Relaxed structures: Ta3NbO10

A uniaxial stress strained Ta3NbO10 along [010]. Positive strain is tensile. Indices refer to the conventional cell of the ordered crystal (Pm). The atoms and the rest of the lattice relaxed, so that the only stress is the imposed one.

Ta3NbO10 (Pm), -1% uniaxial strain along [010], relaxed in PBE (VASP):
{"group": "Pm", "cell": {"a": 3.878, "b": 3.847, "c": 13.152, "beta": 90.29}, "sites": [["Nb", "1a", 0.2658, 0, 0.6062], ["O", "1a", 0.22, 0, 0.0647], ["O", "1a", 0.2446, 0, 0.75], ["O", "1a", 0.2812, 0, 0.4345], ["O", "1a", 0.7175, 0, 0.935], ["O", "1a", 0.7486, 0, 0.2501], ["O", "1a", 0.7848, 0, 0.5646], ["O", "1b", 0.1976, 0.5, 0.8964], ["O", "1b", 0.3093, 0.5, 0.6013], ["O", "1b", 0.704, 0.5, 0.0998], ["O", "1b", 0.8, 0.5, 0.3978], ["Ta", "1a", 0.2271, 0, 0.8969], ["Ta", "1a", 0.7298, 0, 0.1057], ["Ta", "1a", 0.7697, 0, 0.397]]}

Ta3NbO10 (Pm), -0.5% uniaxial strain along [010], relaxed in PBE (VASP):
{"group": "Pm", "cell": {"a": 3.872, "b": 3.867, "c": 13.154, "beta": 90.4}, "sites": [["Nb", "1a", 0.2534, 0, 0.6061], ["O", "1a", 0.2383, 0, 0.0648], ["O", "1a", 0.2394, 0, 0.7499], ["O", "1a", 0.2631, 0, 0.4343], ["O", "1a", 0.7347, 0, 0.9348], ["O", "1a", 0.745, 0, 0.2501], ["O", "1a", 0.768, 0, 0.5647], ["O", "1b", 0.228, 0.5, 0.8968], ["O", "1b", 0.2872, 0.5, 0.6012], ["O", "1b", 0.7375, 0.5, 0.0997], ["O", "1b", 0.7715, 0.5, 0.3982], ["Ta", "1a", 0.2369, 0, 0.8969], ["Ta", "1a", 0.7401, 0, 0.1056], ["Ta", "1a", 0.7569, 0, 0.3969]]}

Ta3NbO10 (Pm), +0.5% uniaxial strain along [010], relaxed in PBE (VASP):
{"group": "Pm", "cell": {"a": 3.865, "b": 3.906, "c": 13.151, "beta": 90.2}, "sites": [["Nb", "1a", 0.251, 0, 0.6058], ["O", "1a", 0.2437, 0, 0.7498], ["O", "1a", 0.2451, 0, 0.0645], ["O", "1a", 0.2554, 0, 0.4344], ["O", "1a", 0.7435, 0, 0.9349], ["O", "1a", 0.7494, 0, 0.2501], ["O", "1a", 0.758, 0, 0.5648], ["O", "1b", 0.2421, 0.5, 0.8966], ["O", "1b", 0.2668, 0.5, 0.6015], ["O", "1b", 0.7446, 0.5, 0.1011], ["O", "1b", 0.7569, 0.5, 0.3979], ["Ta", "1a", 0.2435, 0, 0.8965], ["Ta", "1a", 0.746, 0, 0.1055], ["Ta", "1a", 0.7539, 0, 0.3967]]}

Ta3NbO10 (Pm), +1% uniaxial strain along [010], relaxed in PBE (VASP):
{"group": "Pm", "cell": {"a": 3.863, "b": 3.925, "c": 13.15, "beta": 90.1}, "sites": [["Nb", "1a", 0.2513, 0, 0.6057], ["O", "1a", 0.2469, 0, 0.0644], ["O", "1a", 0.2471, 0, 0.7497], ["O", "1a", 0.2533, 0, 0.4344], ["O", "1a", 0.7461, 0, 0.9349], ["O", "1a", 0.75, 0, 0.2501], ["O", "1a", 0.7545, 0, 0.5647], ["O", "1b", 0.2451, 0.5, 0.8964], ["O", "1b", 0.2587, 0.5, 0.6019], ["O", "1b", 0.7465, 0.5, 0.1016], ["O", "1b", 0.754, 0.5, 0.3977], ["Ta", "1a", 0.2463, 0, 0.8963], ["Ta", "1a", 0.7476, 0, 0.1055], ["Ta", "1a", 0.7526, 0, 0.3966]]}

Ta3NbO10 (Pm), +1% uniaxial strain along [010], other dimensions held, relaxed in PBE (VASP):
{"group": "Pm", "cell": {"a": 3.868, "b": 3.925, "c": 13.153, "beta": 90.3}, "sites": [["Nb", "1a", 0.2518, 0, 0.6057], ["O", "1a", 0.2457, 0, 0.7497], ["O", "1a", 0.2468, 0, 0.0645], ["O", "1a", 0.2536, 0, 0.4343], ["O", "1a", 0.7445, 0, 0.9348], ["O", "1a", 0.7498, 0, 0.25], ["O", "1a", 0.7566, 0, 0.5647], ["O", "1b", 0.2424, 0.5, 0.8965], ["O", "1b", 0.2631, 0.5, 0.6019], ["O", "1b", 0.7474, 0.5, 0.1015], ["O", "1b", 0.7535, 0.5, 0.3978], ["Ta", "1a", 0.2446, 0, 0.8964], ["Ta", "1a", 0.7476, 0, 0.1054], ["Ta", "1a", 0.7526, 0, 0.3966]]}
